Relaxed structures: BeSnCTe

In BeSnCTe, every Sn atom was replaced by Ti, Ge or Zr. Each began in the structure of BeSnCTe, and the atoms and the lattice relaxed within its symmetry.

BeGeCTe (R3m), held on the lattice of BeSnCTe, relaxed in rev-vdW-DF2 (Quantum ESPRESSO):
{"group": "R3m", "cell": {"a": 3.194, "c": 24.615}, "sites": [["Be", "3a", 0, 0, 0.9771], ["C", "3a", 0, 0, 0.634], ["Ge", "3a", 0, 0, 0.5569], ["Te", "3a", 0, 0, 0.082]]}
